Relaxed structures: Cu2Sb2S5

In a sheet of Cu2Sb2S5, one Sb atom in 8 was replaced by Ti, Cd or Sn. All runs used one cell of 36 atoms, in which the atoms and the in-plane lattice relaxed.

A sheet of Cu2Sb2S5, relaxed in r2SCAN:
36
Lattice="-6.1445 7.6322 0 -6.1445 -7.6322 0 0 0 18.7027" pbc="T T F"
S -6.093 -5.724 6.51
S -6.093 -1.908 6.51
S -6.093 1.908 6.51
S -6.093 5.724 6.51
S -9.111 -3.816 6.786
S -9.111 0 6.786
S -2.966 0 6.786
S -9.111 3.816 6.786
Cu -5.178 -3.816 7.224
Cu -11.322 0 7.224
Cu -5.178 0 7.224
Cu -5.178 3.816 7.224
Sb -7.981 -1.908 8.075
Sb -1.837 -1.908 8.075
Sb -7.981 1.908 8.075
Sb -1.837 1.908 8.075
S -6.144 -3.816 9.351
S -6.144 0 9.351
S 0 0 9.351
S -6.144 3.816 9.351
Sb -10.452 -1.908 10.628
Sb -4.308 -1.908 10.628
Sb -10.452 1.908 10.628
Sb -4.308 1.908 10.628
Cu -7.111 -3.816 11.479
Cu -7.111 0 11.479
Cu -0.967 0 11.479
Cu -7.111 3.816 11.479
S -3.178 -3.816 11.917
S -9.323 0 11.917
S -3.178 0 11.917
S -3.178 3.816 11.917
S -6.196 -5.724 12.193
S -6.196 -1.908 12.193
S -6.196 1.908 12.193
S -6.196 5.724 12.193

A sheet of Cu2Sb2S5, relaxed in PBEsol:
36
Lattice="-6.0938 7.5539 0 -6.0938 -7.5539 0 0 0 18.7027" pbc="T T F"
S -6.053 -5.665 6.536
S -6.053 -1.888 6.536
S -6.053 1.888 6.536
S -6.053 5.665 6.536
S -9.039 -3.777 6.831
S -9.039 0 6.831
S -2.945 0 6.831
S -9.039 3.777 6.831
Cu -5.132 -3.777 7.237
Cu -11.225 0 7.237
Cu -5.132 0 7.237
Cu -5.132 3.777 7.237
Sb -7.918 -1.888 8.144
Sb -1.824 -1.888 8.144
Sb -7.918 1.888 8.144
Sb -1.824 1.888 8.144
S -6.094 -3.777 9.351
S -6.094 0 9.351
S 0 0 9.351
S -6.094 3.777 9.351
Sb -10.363 -1.888 10.559
Sb -4.269 -1.888 10.559
Sb -10.363 1.888 10.559
Sb -4.269 1.888 10.559
Cu -7.056 -3.777 11.466
Cu -7.056 0 11.466
Cu -0.962 0 11.466
Cu -7.056 3.777 11.466
S -3.149 -3.777 11.872
S -9.243 0 11.872
S -3.149 0 11.872
S -3.149 3.777 11.872
S -6.134 -5.665 12.166
S -6.134 -1.888 12.166
S -6.134 1.888 12.166
S -6.134 5.665 12.166

A sheet of Cu2Sb2S5, relaxed in r2SCAN+D3(BJ)-ATM:
36
Lattice="-6.1224 7.595 0 -6.1224 -7.595 0 0 0 18.7027" pbc="T T F"
S -6.086 -5.696 6.515
S -6.086 -1.899 6.515
S -6.086 1.899 6.515
S -6.086 5.696 6.515
S -9.083 -3.798 6.806
S -9.083 0 6.806
S -2.961 0 6.806
S -9.083 3.798 6.806
Cu -5.163 -3.798 7.231
Cu -11.286 0 7.231
Cu -5.163 0 7.231
Cu -5.163 3.798 7.231
Sb -7.958 -1.899 8.098
Sb -1.836 -1.899 8.098
Sb -7.958 1.899 8.098
Sb -1.836 1.899 8.098
S -6.122 -3.798 9.351
S -6.122 0 9.351
S 0 0 9.351
S -6.122 3.798 9.351
Sb -10.409 -1.899 10.605
Sb -4.287 -1.899 10.605
Sb -10.409 1.899 10.605
Sb -4.287 1.899 10.605
Cu -7.082 -3.798 11.472
Cu -7.082 0 11.472
Cu -0.959 0 11.472
Cu -7.082 3.798 11.472
S -3.162 -3.798 11.897
S -9.284 0 11.897
S -3.162 0 11.897
S -3.162 3.798 11.897
S -6.159 -5.696 12.188
S -6.159 -1.899 12.188
S -6.159 1.899 12.188
S -6.159 5.696 12.188

A sheet of Cu2Sb2S5, relaxed in HSE06:
36
Lattice="-6.1169 7.763 0 -6.1169 -7.763 0 0 0 18.7027" pbc="T T F"
S -5.954 -5.822 6.604
S -5.954 -1.941 6.604
S -5.954 1.941 6.604
S -5.954 5.822 6.604
S -8.945 -3.882 6.779
S -8.945 0 6.779
S -2.828 0 6.779
S -8.945 3.882 6.779
Cu -5.063 -3.882 7.247
Cu -11.18 0 7.247
Cu -5.063 0 7.247
Cu -5.063 3.882 7.247
Sb -7.888 -1.941 8.071
Sb -1.772 -1.941 8.071
Sb -7.888 1.941 8.071
Sb -1.772 1.941 8.071
S -6.117 -3.882 9.351
S -6.117 0 9.351
S 0 0 9.351
S -6.117 3.882 9.351
Sb -10.462 -1.941 10.631
Sb -4.345 -1.941 10.631
Sb -10.462 1.941 10.631
Sb -4.345 1.941 10.631
Cu -7.17 -3.882 11.456
Cu -7.17 0 11.456
Cu -1.053 0 11.456
Cu -7.17 3.882 11.456
S -3.289 -3.882 11.924
S -9.406 0 11.924
S -3.289 0 11.924
S -3.289 3.882 11.924
S -6.28 -5.822 12.099
S -6.28 -1.941 12.099
S -6.28 1.941 12.099
S -6.28 5.822 12.099

Ti substituting for Sb in a sheet of Cu2Sb2S5, 1 in 8, relaxed in r2SCAN (doubtful: the cells may differ in a second way, such as a distortion that only some of them made, so their differences needn't come from the stated change):
36
Lattice="-6.2005 7.4994 0 -6.2005 -7.4994 0 0 0 18.7027" pbc="T T F"
S -6.229 1.875 6.062
S -6.325 -5.625 6.404
S -6.321 -1.88 6.506
S -6.321 5.63 6.506
S -3.261 -0.013 6.703
S -3.261 3.763 6.703
S -9.346 0.178 6.986
S -9.346 3.572 6.986
Cu -5.413 -3.755 7.235
Cu -11.613 0.005 7.235
Cu -5.445 0.106 7.221
Cu -5.445 3.643 7.221
Ti -7.706 1.875 7.735
Sb -2.093 1.875 7.834
Sb -2.033 -1.996 8.021
Sb -8.234 -1.754 8.021
S -6.714 0.225 9.147
S -6.714 3.525 9.147
S -5.861 -3.7 9.5
S -12.061 -0.05 9.5
Sb -10.358 1.875 10.422
Sb -10.395 -1.862 10.773
Sb -4.195 -1.888 10.773
Sb -4.023 1.875 10.986
Cu -7.056 0.057 11.43
Cu -7.056 3.693 11.43
Cu -7.006 -3.749 11.488
Cu -0.806 0 11.488
S -3.078 -3.722 11.949
S -9.278 -0.027 11.949
S -5.977 -5.625 12.109
S -9.142 -3.768 12.199
S -6.137 -1.799 12.247
S -2.941 0.019 12.199
S -6.137 5.549 12.247
S -6.093 1.875 12.285

Ti substituting for Sb in a sheet of Cu2Sb2S5, 1 in 8, relaxed in PBEsol:
36
Lattice="-6.0844 7.4825 0 -6.0844 -7.4825 0 0 0 18.7027" pbc="T T F"
S -5.965 1.871 6.124
S -6.103 -5.612 6.476
S -6.08 -1.844 6.52
S -6.08 5.586 6.52
S -9.103 -3.722 6.875
S -3.018 -0.02 6.875
Cu -5.18 -3.733 7.182
Cu -11.264 -0.008 7.182
S -9.045 0.215 7.191
S -9.045 3.526 7.191
Cu -5.204 0.103 7.258
Cu -5.204 3.639 7.258
Ti -7.407 1.871 7.828
Sb -1.86 1.871 8.103
Sb -1.832 -1.941 8.151
Sb -7.916 -1.8 8.151
S -6.378 0.224 9.229
S -6.378 3.518 9.229
S -5.999 -3.709 9.373
S -12.084 -0.032 9.373
Sb -10.299 1.871 10.376
Sb -10.291 -1.858 10.616
Sb -4.207 -1.883 10.616
Sb -4.196 1.871 10.77
Cu -7.018 -3.73 11.441
Cu -0.933 -0.012 11.441
Cu -7.049 0.054 11.446
Cu -7.049 3.687 11.446
S -3.153 -3.74 11.871
S -9.237 -0.001 11.871
S -3.08 -0.001 12.009
S -3.08 3.743 12.009
S -6.035 -5.612 12.057
S -6.121 -1.822 12.146
S -6.121 5.563 12.146
S -6.11 1.871 12.301

Ti substituting for Sb in a sheet of Cu2Sb2S5, 1 in 8, relaxed in r2SCAN+D3(BJ)-ATM (doubtful: the cells may differ in a second way, such as a distortion that only some of them made, so their differences needn't come from the stated change):
36
Lattice="-6.1686 7.4683 0 -6.1686 -7.4683 0 0 0 18.7027" pbc="T T F"
S -6.181 1.867 6.083
S -6.284 -5.601 6.406
S -6.279 -1.86 6.509
S -6.279 5.594 6.509
S -3.218 -0.011 6.753
S -3.218 3.745 6.753
S -9.282 0.173 7.015
S -9.282 3.561 7.015
Cu -5.368 -3.734 7.22
Cu -11.536 -0.001 7.22
Cu -5.396 0.109 7.252
Cu -5.396 3.625 7.252
Ti -7.654 1.867 7.758
Sb -2.044 1.867 7.889
Sb -1.999 -1.98 8.056
Sb -8.168 -1.754 8.056
S -6.655 0.225 9.171
S -6.655 3.51 9.171
S -5.861 -3.685 9.471
S -12.03 -0.049 9.471
Sb -10.314 1.867 10.395
Sb -10.356 -1.856 10.736
Sb -4.188 -1.878 10.736
Sb -4.043 1.867 10.945
Cu -7.036 0.057 11.438
Cu -7.036 3.677 11.438
Cu -6.991 -3.732 11.46
Cu -0.822 -0.002 11.46
S -3.083 -3.71 11.927
S -9.251 -0.024 11.927
S -5.962 -5.601 12.083
S -9.12 -3.751 12.157
S -6.112 -1.8 12.231
S -2.952 0.017 12.157
S -6.112 5.534 12.231
S -6.073 1.867 12.3

Cd substituting for Sb in a sheet of Cu2Sb2S5, 1 in 8, relaxed in r2SCAN (doubtful: the cells may differ in a second way, such as a distortion that only some of them made, so their differences needn't come from the stated change):
36
Lattice="-6.2694 7.4771 0 -6.2694 -7.4771 0 0 0 18.7027" pbc="T T F"
S -3.577 -3.458 6.339
S -9.847 -0.281 6.339
S -6.544 -5.608 6.435
S -6.235 1.869 6.372
S -6.531 -1.722 6.508
Cd -8.656 1.869 6.487
S -6.531 5.461 6.508
S -3.262 0.026 6.911
S -3.262 3.712 6.911
Cu -5.645 -3.682 7.181
Cu -11.914 -0.056 7.181
Cu -5.503 0.048 7.362
Cu -5.503 3.691 7.362
Sb -2.261 -1.999 7.912
Sb -8.53 -1.74 7.912
Sb -1.97 1.869 8.224
S -6.724 -3.755 9.192
S -0.455 0.017 9.192
S -5.797 0.062 9.612
S -5.797 3.677 9.612
Sb -4.169 1.869 10.573
Sb -10.436 -1.865 10.878
Sb -4.167 -1.874 10.878
Sb -10.139 1.869 10.922
Cu -6.983 -3.735 11.455
Cu -0.713 -0.004 11.455
Cu -6.938 0.03 11.634
Cu -6.938 3.709 11.634
S -9.219 -3.726 11.956
S -2.95 -0.013 11.956
S -5.978 -5.608 12.162
S -9.117 0.028 12.226
S -9.117 3.711 12.226
S -5.905 1.869 12.343
S -6.059 -1.924 12.4
S -6.059 5.663 12.4

Cd substituting for Sb in a sheet of Cu2Sb2S5, 1 in 8, relaxed in PBEsol:
36
Lattice="-6.1417 7.5363 0 -6.1417 -7.5363 0 0 0 18.7027" pbc="T T F"
S -5.674 1.884 6.303
S -6.132 -5.652 6.592
S -6.174 -1.822 6.637
S -6.174 5.59 6.637
S -3.112 -3.555 6.768
S -9.254 -0.213 6.768
Cd -8.003 1.884 6.929
S -9.071 -3.754 7.036
S -2.929 -0.014 7.036
Cu -5.258 -3.73 7.265
Cu -11.4 -0.038 7.265
Cu -5.145 0.002 7.301
Cu -5.145 3.766 7.301
Sb -1.897 -1.972 8.261
Sb -8.039 -1.796 8.261
Sb -1.776 1.884 8.303
S -6.141 -3.735 9.382
S -6.06 0.081 9.406
S -6.06 3.687 9.406
S -6.141 7.503 9.382
Sb -4.313 1.884 10.519
Sb -10.475 -1.912 10.594
Sb -4.333 -1.856 10.594
Sb -10.381 1.884 10.553
Cu -7.12 -3.75 11.495
Cu -7.128 0.02 11.46
Cu -0.978 -0.018 11.495
Cu -7.128 3.748 11.46
S -3.171 -3.756 11.9
S -9.313 -0.012 11.9
S -3.166 0.005 11.872
S -3.166 3.763 11.872
S -6.152 -5.652 12.115
S -6.194 -1.862 12.206
S -6.16 1.884 12.166
S -6.194 5.63 12.206

Cd substituting for Sb in a sheet of Cu2Sb2S5, 1 in 8, relaxed in r2SCAN+D3(BJ)-ATM (doubtful: the cells may differ in a second way, such as a distortion that only some of them made, so their differences needn't come from the stated change):
36
Lattice="-6.2397 7.4485 0 -6.2397 -7.4485 0 0 0 18.7027" pbc="T T F"
S -6.158 1.862 6.34
S -3.523 -3.445 6.386
S -9.762 -0.279 6.386
S -6.488 -5.586 6.461
S -6.481 -1.726 6.524
Cd -8.568 1.862 6.537
S -6.481 5.45 6.524
S -3.219 0.017 6.937
S -3.219 3.707 6.937
Cu -5.585 -3.671 7.211
Cu -11.824 -0.054 7.211
Cu -5.455 0.047 7.355
Cu -5.455 3.677 7.355
Sb -2.214 -1.991 7.963
Sb -8.454 -1.733 7.963
Sb -1.949 1.862 8.245
S -6.66 -3.738 9.214
S -0.421 0.014 9.214
S -5.806 0.072 9.588
S -5.806 3.652 9.588
Sb -4.168 1.862 10.558
Sb -10.42 -1.857 10.839
Sb -4.18 -1.867 10.839
Sb -10.139 1.862 10.862
Cu -6.977 -3.718 11.465
Cu -0.737 -0.007 11.465
Cu -6.938 0.031 11.602
Cu -6.938 3.693 11.602
S -9.203 -3.707 11.936
S -2.964 -0.017 11.936
S -5.971 -5.586 12.16
S -9.112 0.028 12.173
S -9.112 3.696 12.173
S -5.904 1.862 12.326
S -6.05 -1.905 12.387
S -6.05 5.63 12.387

Cd substituting for Sb in a sheet of Cu2Sb2S5, 1 in 8, relaxed in HSE06 (doubtful: the cells may differ in a second way, such as a distortion that only some of them made, so their differences needn't come from the stated change):
36
Lattice="-6.2889 7.3789 0 -6.2889 -7.3789 0 0 0 18.7027" pbc="T T F"
S -6.416 1.845 6.033
S -3.776 -3.365 6.14
S -10.065 -0.325 6.14
Cd -8.855 1.845 6.193
S -6.668 -5.534 6.405
S -6.713 -1.559 6.598
S -6.713 5.249 6.598
S -3.412 0.105 6.866
S -3.412 3.584 6.866
Cu -5.808 -3.568 7.146
Cu -12.097 -0.121 7.146
Cu -5.738 0.302 7.462
Cu -5.738 3.388 7.462
Sb -2.527 -1.998 7.819
Sb -8.816 -1.691 7.819
Sb -2.07 1.845 8.163
S -6.945 -3.679 9.109
S -0.656 -0.011 9.109
S -5.626 -0.034 9.687
S -5.626 3.723 9.687
Sb -4.068 1.845 10.548
Sb -4.028 -1.97 11.079
Sb -10.317 -1.719 11.079
Sb -9.79 1.845 11.053
Cu -6.877 -3.652 11.396
Cu -0.589 -0.037 11.396
Cu -6.792 -0.044 11.708
Cu -6.792 3.734 11.708
S -5.747 -5.534 11.947
S -9.117 -3.699 11.945
S -2.828 0.009 11.945
S -5.776 1.845 12.29
S -8.947 0.024 12.476
S -8.947 3.665 12.476
S -5.909 -1.979 12.576
S -5.909 5.669 12.576

Sn substituting for Sb in a sheet of Cu2Sb2S5, 1 in 8, relaxed in r2SCAN (doubtful: the cells may differ in a second way, such as a distortion that only some of them made, so their differences needn't come from the stated change):
36
Lattice="-6.2677 7.5158 0 -6.2677 -7.5158 0 0 0 18.7027" pbc="T T F"
S -6.296 1.879 6.213
S -6.403 -5.637 6.434
S -6.417 -1.901 6.499
S -6.417 5.659 6.499
S -3.288 -0.007 6.627
S -3.288 3.764 6.627
S -3.267 -3.744 6.881
S -9.535 -0.014 6.881
Cu -5.47 0.033 7.188
Cu -5.47 3.725 7.188
Cu -5.513 -3.773 7.28
Cu -11.78 0.015 7.28
Sn -8.128 1.879 7.823
Sb -2.168 1.879 7.786
Sb -8.313 -1.85 8.043
Sb -2.045 -1.908 8.043
S -6.753 0.133 9.143
S -6.753 3.624 9.143
S -5.899 -3.736 9.541
S -12.167 -0.022 9.541
Sb -10.472 1.879 10.451
Sb -10.507 -1.869 10.78
Sb -4.239 -1.889 10.78
Sb -4.039 1.879 10.972
Cu -7.087 0.034 11.405
Cu -7.087 3.724 11.405
Cu -7.045 -3.775 11.534
Cu -0.778 0.017 11.534
S -9.331 -0.035 11.908
S -9.331 3.793 11.908
S -5.992 -5.637 12.172
S -9.21 -3.782 12.175
S -2.943 0.024 12.175
S -6.137 1.879 12.237
S -6.169 -1.812 12.275
S -6.169 5.57 12.275

Sn substituting for Sb in a sheet of Cu2Sb2S5, 1 in 8, relaxed in PBEsol:
36
Lattice="-6.1594 7.5209 0 -6.1594 -7.5209 0 0 0 18.7027" pbc="T T F"
S -5.941 1.88 6.272
S -6.171 -5.641 6.506
S -6.177 -1.871 6.594
S -6.177 5.631 6.594
S -9.174 -3.754 6.866
S -3.066 -3.741 6.936
S -9.225 -0.02 6.936
S -3.014 -0.006 6.866
Cu -5.262 -3.767 7.25
Cu -11.421 0.006 7.25
Cu -5.198 0.017 7.257
Cu -5.198 3.744 7.257
Sn -7.824 1.88 7.808
Sb -1.878 1.88 8.1
Sb -8.035 -1.86 8.225
Sb -1.876 -1.901 8.225
S -6.434 0.157 9.23
S -6.434 3.604 9.23
S -6.084 -3.73 9.412
S -12.243 -0.031 9.412
Sb -10.433 1.88 10.399
Sb -10.467 -1.878 10.626
Sb -4.307 -1.883 10.626
Sb -4.208 1.88 10.714
Cu -7.096 0.025 11.419
Cu -7.096 3.736 11.419
Cu -7.085 -3.76 11.494
Cu -0.925 -0.001 11.494
S -3.155 -3.745 11.804
S -9.314 -0.015 11.804
S -3.102 0.013 11.963
S -3.102 3.747 11.963
S -6.076 -5.641 12.089
S -6.188 -1.842 12.204
S -6.169 1.88 12.201
S -6.188 5.602 12.204

Sn substituting for Sb in a sheet of Cu2Sb2S5, 1 in 8, relaxed in r2SCAN+D3(BJ)-ATM (doubtful: the cells may differ in a second way, such as a distortion that only some of them made, so their differences needn't come from the stated change):
36
Lattice="-6.2352 7.4846 0 -6.2352 -7.4846 0 0 0 18.7027" pbc="T T F"
S -6.272 1.871 6.251
S -6.367 -5.613 6.425
S -6.383 -1.884 6.507
S -6.383 5.626 6.507
S -3.258 -0.003 6.669
S -3.258 3.746 6.669
S -3.238 -3.72 6.891
S -9.474 -0.023 6.891
Cu -5.431 0.035 7.221
Cu -5.431 3.707 7.221
Cu -5.471 -3.756 7.267
Cu -11.707 0.013 7.267
Sb -2.125 1.871 7.83
Sn -8.103 1.871 7.87
Sb -2.024 -1.895 8.072
Sb -8.259 -1.848 8.072
S -6.701 0.132 9.168
S -6.701 3.611 9.168
S -5.882 -3.728 9.516
S -12.117 -0.015 9.516
Sb -10.412 1.871 10.422
Sb -10.463 -1.865 10.747
Sb -4.227 -1.877 10.747
Sb -4.048 1.871 10.933
Cu -7.057 0.033 11.415
Cu -7.057 3.709 11.415
Cu -7.02 -3.761 11.504
Cu -0.784 0.019 11.504
S -9.294 -0.031 11.884
S -9.294 3.773 11.884
S -5.964 -5.613 12.145
S -9.176 -3.766 12.135
S -2.941 0.023 12.135
S -6.137 -1.813 12.264
S -6.108 1.871 12.251
S -6.137 5.556 12.264

Sn substituting for Sb in a sheet of Cu2Sb2S5, 1 in 8, relaxed in HSE06 (doubtful: the cells may differ in a second way, such as a distortion that only some of them made, so their differences needn't come from the stated change):
36
Lattice="-6.2788 7.6114 0 -6.2788 -7.6114 0 0 0 18.7027" pbc="T T F"
S -6.058 1.903 6.165
S -6.38 -5.709 6.359
S -9.439 -3.771 6.697
S -6.311 -1.948 6.697
S -3.16 -0.034 6.697
S -6.311 5.754 6.697
S -9.428 0.017 6.866
S -9.428 3.788 6.866
Cu -5.42 -3.89 7.278
Cu -5.359 0.029 7.266
Cu -11.699 0.085 7.278
Cu -5.359 3.777 7.266
Sn -7.966 1.903 7.611
Sb -2.049 1.903 7.781
Sb -2 -1.989 8.137
Sb -8.279 -1.816 8.137
S -6.752 0.214 9.115
S -6.752 3.591 9.115
S -6.011 -3.572 9.528
S -12.29 -0.233 9.528
Sb -10.55 1.903 10.422
Sb -10.645 -1.93 10.794
Sb -4.366 -1.876 10.794
Sb -4.019 1.903 11.054
Cu -7.205 -3.743 11.446
Cu -0.926 -0.063 11.446
Cu -7.186 0.056 11.395
Cu -7.186 3.75 11.395
S -3.21 -3.822 11.823
S -9.489 0.017 11.823
S -6.255 -5.709 11.859
S -6.178 1.903 12.166
S -9.322 -3.827 12.298
S -6.282 -1.829 12.276
S -3.044 0.021 12.298
S -6.282 5.634 12.276
